Relaxed structures: PtCuAl4

One point defect at a time was put into PtCuAl4: Pt-on-Cu antisite; Pt interstitial; H interstitial. The perfect cell has 24 atoms. Its lattice was held, and the atoms relaxed.

A neutral Pt-on-Cu antisite in PtCuAl4 (P4/mmm), 24-atom cell, relaxed in PBEsol (VASP):
{"group": "I4/mmm", "cell": {"a": 8.229, "c": 11.65}, "sites": [["Al", "16n", 0, 0.2494, 0.1218], ["Al", "16n", 0, 0.254, 0.3764], ["Cu", "2a", 0, 0, 0], ["Cu", "4c", 0, 0.5, 0], ["Pt", "2b", 0, 0, 0.5], ["Pt", "8f", 0.25, 0.25, 0.25]]}

A neutral Pt interstitial in PtCuAl4 (P4/mmm), 24-atom cell, relaxed in PBEsol (VASP):
{"group": "Fmm2", "cell": {"a": 11.638, "b": 11.65, "c": 11.638}, "sites": [["Al", "16e", 0.1239, 0.1219, 0.1152], ["Al", "16e", 0.1256, 0.1231, 0.3625], ["Al", "16e", 0.1285, 0.1248, 0.8685], ["Al", "16e", 0.1305, 0.1265, 0.6135], ["Cu", "4a", 0, 0, 0.7418], ["Cu", "4a", 0, 0, 0.989], ["Cu", "8d", 0.2496, 0, 0.7399], ["Pt", "4a", 0, 0, 0.4917], ["Pt", "8b", 0.25, 0.25, 0.4897], ["Pt", "8c", 0, 0.2475, 0.7399]]}

A neutral H interstitial in PtCuAl4 (P4/mmm), 24-atom cell, relaxed in PBEsol (VASP):
{"group": "I4mm", "cell": {"a": 8.229, "c": 11.65}, "sites": [["Al", "8d", 0, 0.2473, 0.1163], ["Al", "8d", 0, 0.2498, 0.3729], ["Al", "8d", 0, 0.2499, 0.8716], ["Al", "8d", 0, 0.2572, 0.6186], ["Cu", "2a", 0, 0, 0.4944], ["Cu", "2a", 0, 0, 0.9933], ["Cu", "4b", 0, 0.5, 0.4936], ["H", "2a", 0, 0, 0.6293], ["Pt", "8c", 0.2491, 0.2491, 0.2445]]}
